Relaxed structures: La4PAsSb2

In La4PAsSb2, one Sb atom in 8 (site 2 of 2) was replaced by S or Te. All runs used one cell of 32 atoms, in which the atoms and the lattice relaxed.

La4PAsSb2 (P2/m), relaxed in PBEsol:
{"group": "P2/m", "cell": {"a": 7.618, "b": 4.399, "c": 7.696, "beta": 109.27}, "sites": [["As", "1f", 0, 0.5, 0.5], ["La", "2m", 0.2471, 0, 0.7327], ["La", "2n", 0.2592, 0.5, 0.2692], ["P", "1g", 0.5, 0, 0.5], ["Sb", "1a", 0, 0, 0], ["Sb", "1e", 0.5, 0.5, 0]]}

La4PAsSb2 (P2/m), relaxed in HSE06:
{"group": "P2/m", "cell": {"a": 7.718, "b": 4.455, "c": 7.78, "beta": 109.3}, "sites": [["As", "1f", 0, 0.5, 0.5], ["La", "2m", 0.2473, 0, 0.7337], ["La", "2n", 0.2586, 0.5, 0.268], ["P", "1g", 0.5, 0, 0.5], ["Sb", "1a", 0, 0, 0], ["Sb", "1e", 0.5, 0.5, 0]]}

S substituting for Sb (site 2 of 2) in La4PAsSb2 (P2/m), 1 in 8, relaxed in r2SCAN:
{"group": "C2/m", "cell": {"a": 15.415, "b": 17.794, "c": 8.942, "beta": 125.07}, "sites": [["As", "2c", 0, 0, 0.5], ["As", "2d", 0, 0.5, 0.5], ["As", "4h", 0, 0.2464, 0.5], ["La", "4i", 0.2457, 0, 0.7327], ["La", "4i", 0.2498, 0, 0.2628], ["La", "8j", 0.0064, 0.122, 0.2604], ["La", "8j", 0.0071, 0.3747, 0.2684], ["La", "8j", 0.2443, 0.2493, 0.7308], ["P", "8j", 0.248, 0.1239, 0.4956], ["S", "2a", 0, 0, 0], ["Sb", "2b", 0, 0.5, 0], ["Sb", "4g", 0, 0.2493, 0], ["Sb", "8j", 0.2493, 0.1246, 0.0011]]}

S substituting for Sb (site 2 of 2) in La4PAsSb2 (P2/m), 1 in 8, relaxed in PBEsol:
{"group": "C2/m", "cell": {"a": 15.166, "b": 17.501, "c": 8.807, "beta": 125.03}, "sites": [["As", "2c", 0, 0, 0.5], ["As", "2d", 0, 0.5, 0.5], ["As", "4h", 0, 0.2459, 0.5], ["La", "4i", 0.2456, 0, 0.7318], ["La", "4i", 0.249, 0, 0.2625], ["La", "8j", 0.0066, 0.1213, 0.2597], ["La", "8j", 0.0076, 0.3745, 0.2696], ["La", "8j", 0.2441, 0.2493, 0.7296], ["P", "8j", 0.2481, 0.124, 0.4959], ["S", "2a", 0, 0, 0], ["Sb", "2b", 0, 0.5, 0], ["Sb", "4g", 0, 0.2495, 0], ["Sb", "8j", 0.2497, 0.1248, 0.0013]]}

S substituting for Sb (site 2 of 2) in La4PAsSb2 (P2/m), 1 in 8, relaxed in HSE06:
{"group": "C2/m", "cell": {"a": 15.35, "b": 17.718, "c": 8.906, "beta": 125.06}, "sites": [["As", "2c", 0, 0, 0.5], ["As", "2d", 0, 0.5, 0.5], ["As", "4h", 0, 0.2464, 0.5], ["La", "4i", 0.2458, 0, 0.7327], ["La", "4i", 0.2498, 0, 0.2628], ["La", "8j", 0.0064, 0.1221, 0.2603], ["La", "8j", 0.0071, 0.3747, 0.2682], ["La", "8j", 0.2445, 0.2494, 0.7308], ["P", "8j", 0.248, 0.1239, 0.4956], ["S", "2a", 0, 0, 0], ["Sb", "2b", 0, 0.5, 0], ["Sb", "4g", 0, 0.2494, 0], ["Sb", "8j", 0.2494, 0.1247, 0.0011]]}

Te substituting for Sb (site 2 of 2) in La4PAsSb2 (P2/m), 1 in 8, relaxed in r2SCAN:
{"group": "C2/m", "cell": {"a": 15.48, "b": 17.88, "c": 8.995, "beta": 125.0}, "sites": [["As", "2c", 0, 0, 0.5], ["As", "2d", 0, 0.5, 0.5], ["As", "4h", 0, 0.25, 0.5], ["La", "4i", 0.2419, 0.5, 0.7279], ["La", "4i", 0.2454, 0, 0.7325], ["La", "8j", 0.0066, 0.3751, 0.2656], ["La", "8j", 0.0071, 0.1267, 0.2702], ["La", "8j", 0.2455, 0.2503, 0.7324], ["P", "8j", 0.2492, 0.1246, 0.4982], ["Sb", "2b", 0, 0.5, 0], ["Sb", "4g", 0, 0.2494, 0], ["Sb", "8j", 0.2491, 0.1247, 0.0001], ["Te", "2a", 0, 0, 0]]}

Te substituting for Sb (site 2 of 2) in La4PAsSb2 (P2/m), 1 in 8, relaxed in PBEsol:
{"group": "C2/m", "cell": {"a": 15.224, "b": 17.584, "c": 8.861, "beta": 124.93}, "sites": [["As", "2c", 0, 0, 0.5], ["As", "2d", 0, 0.5, 0.5], ["As", "4h", 0, 0.2501, 0.5], ["La", "4i", 0.2427, 0.5, 0.728], ["La", "4i", 0.2453, 0, 0.7315], ["La", "8j", 0.0071, 0.3751, 0.2667], ["La", "8j", 0.0074, 0.1262, 0.2699], ["La", "8j", 0.2451, 0.2502, 0.7311], ["P", "8j", 0.2493, 0.1246, 0.4985], ["Sb", "2b", 0, 0.5, 0], ["Sb", "4g", 0, 0.2496, 0], ["Sb", "8j", 0.2493, 0.1247, 0.0001], ["Te", "2a", 0, 0, 0]]}

Te substituting for Sb (site 2 of 2) in La4PAsSb2 (P2/m), 1 in 8, relaxed in HSE06:
{"group": "C2/m", "cell": {"a": 15.412, "b": 17.802, "c": 8.958, "beta": 124.98}, "sites": [["As", "2c", 0, 0, 0.5], ["As", "2d", 0, 0.5, 0.5], ["As", "4h", 0, 0.25, 0.5], ["La", "4i", 0.242, 0.5, 0.728], ["La", "4i", 0.2455, 0, 0.7325], ["La", "8j", 0.0067, 0.3751, 0.2655], ["La", "8j", 0.0071, 0.1267, 0.27], ["La", "8j", 0.2456, 0.2503, 0.7324], ["P", "8j", 0.2492, 0.1246, 0.4982], ["Sb", "2b", 0, 0.5, 0], ["Sb", "4g", 0, 0.2494, 0], ["Sb", "8j", 0.2491, 0.1247, 0.0001], ["Te", "2a", 0, 0, 0]]}
